Relaxed structures: CuGeO3

In CuGeO3, one Ge atom in 6 was replaced by Li or Co. All runs used one cell of 30 atoms, in which the atoms and the lattice relaxed.

Li substituting for Ge in CuGeO3 (Pmma), 1 in 6, spin-polarized, not the ground state, relaxed in r2SCAN+rVV10:
30
Lattice="0 2.8966 4.7118 0 -5.8445 4.7429 8.0952 0 0" pbc="T T T"
O 6.071 -0.008 1.663
Ge 2.024 -1.409 2.176
Li 2.024 1.425 2.326
Ge 6.071 -1.474 2.62
Ge 6.071 1.451 2.66
O 2.024 -2.972 3.02
O 2.024 -0.147 3.338
O 4.651 -4.327 3.628
O 7.492 -4.327 3.628
O 4.625 1.465 3.623
O 7.518 1.465 3.623
O 4.669 -1.515 3.684
O 7.474 -1.515 3.684
Cu 0.189 -0.002 4.633
Cu 3.858 -0.002 4.633
Cu 0.026 -2.954 4.707
Cu 4.022 -2.954 4.707
O 0.65 -4.321 5.694
O 3.398 -4.321 5.694
O 0.622 -1.569 5.784
O 3.426 -1.569 5.784
O 0.633 1.474 5.796
O 3.414 1.474 5.796
O 6.071 -0.012 6.3
O 6.071 -2.939 6.375
Ge 2.024 -1.625 6.879
Ge 6.071 -1.452 7.309
O 2.024 -2.856 8.093
Cu 0.238 -2.903 9.338
Cu 3.809 -2.903 9.338

Li substituting for Ge in CuGeO3 (Pmma), 1 in 6, spin-polarized, not the ground state, relaxed in rVV10:
30
Lattice="0 2.9644 4.8153 0 -5.9617 4.8351 8.2561 0 0" pbc="T T T"
O 6.192 0 1.717
Ge 2.064 -1.422 2.208
Ge 6.192 -1.499 2.7
Ge 6.192 1.485 2.737
O 2.064 -3.005 3.084
O 2.064 -0.127 3.376
O 4.732 -4.437 3.709
O 7.652 -4.437 3.709
O 4.7 1.499 3.708
O 7.684 1.499 3.708
O 4.747 -1.531 3.763
O 7.637 -1.531 3.763
Cu 0.183 -0.002 4.738
Cu 3.945 -0.002 4.738
Cu 0.05 -3.011 4.806
Cu 4.078 -3.011 4.806
O 0.713 -4.448 5.777
O 3.415 -4.448 5.777
O 0.626 -1.56 5.904
O 3.502 -1.56 5.904
O 0.635 1.513 5.907
O 3.493 1.513 5.907
O 6.192 -3.001 6.516
O 6.192 -0.002 6.465
Ge 2.064 -1.618 7.018
Li 2.064 -4.497 7.21
Ge 6.192 -1.485 7.485
O 2.064 -2.909 8.19
Cu 0.215 -2.961 9.539
Cu 3.913 -2.961 9.539

Co substituting for Ge in CuGeO3 (Pmma), 1 in 6, spin-polarized, not the ground state, relaxed in r2SCAN+rVV10:
30
Lattice="0 2.9331 4.7767 0 -5.8711 4.7795 8.196 0 0" pbc="T T T"
O 6.147 -0.002 1.699
Ge 2.049 -1.444 2.124
Ge 6.147 -1.47 2.687
Ge 6.147 1.466 2.693
O 2.049 -2.937 3.078
O 2.049 -0.08 3.211
O 4.727 -4.395 3.682
O 7.567 -4.395 3.682
O 4.731 -1.478 3.714
O 7.563 -1.478 3.714
O 4.721 1.469 3.702
O 7.573 1.469 3.702
Cu 0.072 -0.002 4.743
Cu 4.026 -0.002 4.743
Cu 0.023 -2.946 4.77
Cu 4.075 -2.946 4.77
O 0.624 -4.4 5.802
O 3.474 -4.4 5.802
O 0.641 -1.482 5.846
O 3.457 -1.482 5.846
O 0.644 1.478 5.841
O 3.454 1.478 5.841
O 6.147 -2.944 6.463
O 6.147 0.005 6.454
Co 2.049 -4.408 6.925
Ge 2.049 -1.499 6.905
Ge 6.147 -1.466 7.443
O 2.049 -2.863 7.99
Cu 0.069 -2.926 9.514
Cu 4.029 -2.926 9.514

Co substituting for Ge in CuGeO3 (Pmma), 1 in 6, spin-polarized, not the ground state, relaxed in rVV10 (doubtful):
30
Lattice="0 3.0013 4.8312 0 -6.0129 4.8373 8.4361 0 0" pbc="T T T"
O 6.327 0.001 1.729
Ge 2.109 -1.482 2.112
Ge 6.327 -1.505 2.742
Ge 6.327 1.497 2.757
O 2.109 -3.008 3.086
O 2.109 -0.064 3.193
O 4.865 -4.507 3.765
O 7.789 -4.507 3.765
O 4.868 -1.518 3.767
O 7.787 -1.518 3.767
O 4.854 1.508 3.756
O 7.8 1.508 3.756
Cu 0.046 -5.986 4.817
Cu 4.172 -5.986 4.817
Cu 0.009 -3.033 4.841
Cu 4.209 -3.033 4.841
Cu 0.058 -0.005 4.799
Cu 4.16 -0.005 4.799
O 0.697 -4.508 5.876
O 3.521 -4.508 5.876
O 0.655 -1.525 5.888
O 3.563 -1.525 5.888
O 0.662 1.517 5.88
O 3.556 1.517 5.88
O 6.327 -3.013 6.565
O 6.327 -0.009 6.555
Ge 2.109 -1.531 6.943
Co 2.109 -4.513 6.98
Ge 6.327 -1.506 7.566
O 2.109 -2.942 8.027
